Computed properties of NbWTiO9 (P3m1)

This crystal was built from NbWIrO9 (P3m1; itself made from IrO3 by substitution) by replacing Ir by Ti.

The geometry is from r2SCAN (our DFT code, 500 eV cutoff) under symmetry constraints. Single-point runs followed with r2SCAN-L (VASP). Values from the machine-learned potential PET-OMat-S follow a separate relaxation.

Computing times, on virtual CPUs of a shared AMD EPYC server
Method | k-points | One run
r2SCAN (our DFT code) | 7×7×5 | 2.3 min on 1 CPU
r2SCAN (VASP) | 7×7×5 | not given
r2SCAN-L (VASP) | 7×7×5 | not given
r2SCAN (our DFT code, second run) | 7×7×5 | 83 s on 1 CPU
HSE06 (our DFT code) | 7×7×5 | 97 s on 12 CPUs
PET-OMat-S | n/a | under 1 s on 1 CPU
One run is the wall time to compute the 12-atom cell from scratch, at fixed geometry with those k-points, plus any analysis of its bands, orbitals and charges, which differs between methods.

r2SCAN tends to overstate a metal's moments. r2SCAN often misses the gap of magnetic compounds like this one. r2SCAN-L is an orbital-free form of r2SCAN, which takes the density's Laplacian in place of the kinetic energy density. The spins were started parallel, and another order may lie lower.

Property | Method and value
Formation energy (eV/atom) | r2SCAN gives −2.109
Spin moment per atom (μB) | r2SCAN gives 0.25, r2SCAN-L gives 0.25
Volume per atom (Å³) | r2SCAN gives 14.41, PET-OMat-S gives 14.99
Bulk modulus (GPa) | PET-OMat-S gives 149

It has no band gap in r2SCAN, and the states at the Fermi level are mainly O p. In VASP, r2SCAN converged to another spin state. OptB86b-vdW in the program VASP disagrees on the spin moment per atom, giving 0.00 μB.

At 0 K, PET-OMat-S finds it unstable, with imaginary vibration at the zone centre (down to 54i cm⁻¹).

The crystal is trigonal, P3m1 (No. 156), with a = 5.441 Å, c = 6.747 Å. Its sites are O 3d (0.3296, 0.1648, 0.661), 3d (0.0101, 0.5050, 0.000), 3d (0.1676, 0.3351, 0.327); Nb 1c (2/3, 1/3, 0.850); W 1b (1/3, 2/3, 0.189); Ti 1a (0, 0, 0.498).